Relaxed structures: TiNb2Pt

In TiNb2Pt, one Pt atom in 8 was replaced by Fe or Pd. All runs used one cell of 32 atoms, in which the atoms and the lattice relaxed.

TiNb2Pt (P42/mmc), relaxed in SOGGA (VASP):
{"group": "P4_2/mmc", "cell": {"a": 5.082, "c": 5.051}, "sites": [["Nb", "4m", 0.2495, 0.5, 0], ["Pt", "2d", 0, 0.5, 0.5], ["Ti", "2e", 0, 0, 0.25]]}

Fe substituting for Pt in TiNb2Pt (P42/mmc), 1 in 8, relaxed in r2SCAN (our DFT code):
{"group": "Immm", "cell": {"a": 10.219, "b": 10.219, "c": 10.24}, "sites": [["Fe", "2a", 0, 0, 0], ["Nb", "8m", 0.2441, 0, 0.1245], ["Nb", "8m", 0.2495, 0.5, 0.1249], ["Nb", "8n", 0.1238, 0.2443, 0], ["Nb", "8n", 0.1246, 0.2501, 0.5], ["Pt", "2b", 0, 0.5, 0.5], ["Pt", "2c", 0, 0, 0.5], ["Pt", "2d", 0, 0.5, 0], ["Pt", "8k", 0.25, 0.25, 0.25], ["Ti", "8l", 0, 0.1249, 0.2457], ["Ti", "8l", 0, 0.376, 0.2506]]}

Fe substituting for Pt in TiNb2Pt (P42/mmc), 1 in 8, relaxed in PBEsol (our DFT code):
{"group": "Immm", "cell": {"a": 10.117, "b": 10.155, "c": 10.175}, "sites": [["Fe", "2a", 0, 0, 0], ["Nb", "8l", 0, 0.2447, 0.1245], ["Nb", "8l", 0, 0.2505, 0.375], ["Nb", "8n", 0.2445, 0.1236, 0], ["Nb", "8n", 0.2498, 0.1246, 0.5], ["Pt", "2b", 0, 0.5, 0.5], ["Pt", "2c", 0, 0, 0.5], ["Pt", "2d", 0, 0.5, 0], ["Pt", "8k", 0.25, 0.25, 0.25], ["Ti", "8m", 0.1242, 0.5, 0.2494], ["Ti", "8m", 0.1247, 0, 0.246]]}

Fe substituting for Pt in TiNb2Pt (P42/mmc), 1 in 8, relaxed in SOGGA (VASP):
{"group": "Immm", "cell": {"a": 10.082, "b": 10.122, "c": 10.142}, "sites": [["Fe", "2a", 0, 0, 0], ["Nb", "8l", 0, 0.2448, 0.1245], ["Nb", "8l", 0, 0.2504, 0.375], ["Nb", "8n", 0.2449, 0.1237, 0], ["Nb", "8n", 0.2499, 0.1247, 0.5], ["Pt", "2b", 0, 0.5, 0.5], ["Pt", "2c", 0, 0, 0.5], ["Pt", "2d", 0, 0.5, 0], ["Pt", "8k", 0.25, 0.25, 0.25], ["Ti", "8m", 0.1241, 0.5, 0.2494], ["Ti", "8m", 0.1249, 0, 0.2463]]}

Fe substituting for Pt in TiNb2Pt (P42/mmc), 1 in 8, relaxed in HSE06 (our DFT code):
{"group": "Immm", "cell": {"a": 10.182, "b": 10.182, "c": 10.204}, "sites": [["Fe", "2a", 0, 0, 0], ["Nb", "8l", 0, 0.2433, 0.1246], ["Nb", "8l", 0, 0.2505, 0.3751], ["Nb", "8n", 0.2434, 0.124, 0], ["Nb", "8n", 0.2496, 0.3756, 0], ["Pt", "2b", 0, 0.5, 0.5], ["Pt", "2c", 0, 0, 0.5], ["Pt", "2d", 0, 0.5, 0], ["Pt", "8k", 0.25, 0.25, 0.25], ["Ti", "8m", 0.1236, 0.5, 0.2497], ["Ti", "8m", 0.1254, 0, 0.2455]]}

Pd substituting for Pt in TiNb2Pt (P42/mmc), 1 in 8, relaxed in r2SCAN (our DFT code):
{"group": "Immm", "cell": {"a": 10.245, "b": 10.261, "c": 10.264}, "sites": [["Nb", "8l", 0, 0.25, 0.3746], ["Nb", "8l", 0, 0.2508, 0.1252], ["Nb", "8n", 0.2494, 0.3753, 0.5], ["Nb", "8n", 0.2499, 0.1249, 0.5], ["Pd", "2a", 0, 0, 0], ["Pt", "2b", 0, 0.5, 0.5], ["Pt", "2c", 0, 0, 0.5], ["Pt", "2d", 0, 0.5, 0], ["Pt", "8k", 0.25, 0.25, 0.25], ["Ti", "8m", 0.125, 0.5, 0.2499], ["Ti", "8m", 0.1254, 0, 0.2511]]}

Pd substituting for Pt in TiNb2Pt (P42/mmc), 1 in 8, relaxed in PBEsol (our DFT code):
{"group": "Immm", "cell": {"a": 10.143, "b": 10.195, "c": 10.197}, "sites": [["Nb", "8l", 0, 0.25, 0.3746], ["Nb", "8l", 0, 0.2507, 0.1252], ["Nb", "8n", 0.2495, 0.3753, 0.5], ["Nb", "8n", 0.2499, 0.1249, 0.5], ["Pd", "2a", 0, 0, 0], ["Pt", "2b", 0, 0.5, 0.5], ["Pt", "2c", 0, 0, 0.5], ["Pt", "2d", 0, 0.5, 0], ["Pt", "8k", 0.25, 0.25, 0.25], ["Ti", "8m", 0.125, 0.5, 0.2499], ["Ti", "8m", 0.1253, 0, 0.2511]]}

Pd substituting for Pt in TiNb2Pt (P42/mmc), 1 in 8, relaxed in SOGGA (VASP):
{"group": "Immm", "cell": {"a": 10.104, "b": 10.163, "c": 10.165}, "sites": [["Nb", "8l", 0, 0.25, 0.3747], ["Nb", "8l", 0, 0.2507, 0.1252], ["Nb", "8n", 0.2495, 0.3752, 0.5], ["Nb", "8n", 0.25, 0.1249, 0.5], ["Pd", "2a", 0, 0, 0], ["Pt", "2b", 0, 0.5, 0.5], ["Pt", "2c", 0, 0, 0.5], ["Pt", "2d", 0, 0.5, 0], ["Pt", "8k", 0.25, 0.25, 0.25], ["Ti", "8m", 0.125, 0.5, 0.25], ["Ti", "8m", 0.1253, 0, 0.2511]]}

Pd substituting for Pt in TiNb2Pt (P42/mmc), 1 in 8, relaxed in HSE06 (our DFT code):
{"group": "Immm", "cell": {"a": 10.206, "b": 10.225, "c": 10.227}, "sites": [["Nb", "8l", 0, 0.25, 0.3747], ["Nb", "8l", 0, 0.251, 0.125], ["Nb", "8n", 0.2491, 0.3753, 0.5], ["Nb", "8n", 0.2498, 0.125, 0.5], ["Pd", "2a", 0, 0, 0], ["Pt", "2b", 0, 0.5, 0.5], ["Pt", "2c", 0, 0, 0.5], ["Pt", "2d", 0, 0.5, 0], ["Pt", "8k", 0.25, 0.25, 0.25], ["Ti", "8m", 0.125, 0.5, 0.2498], ["Ti", "8m", 0.1252, 0, 0.2513]]}
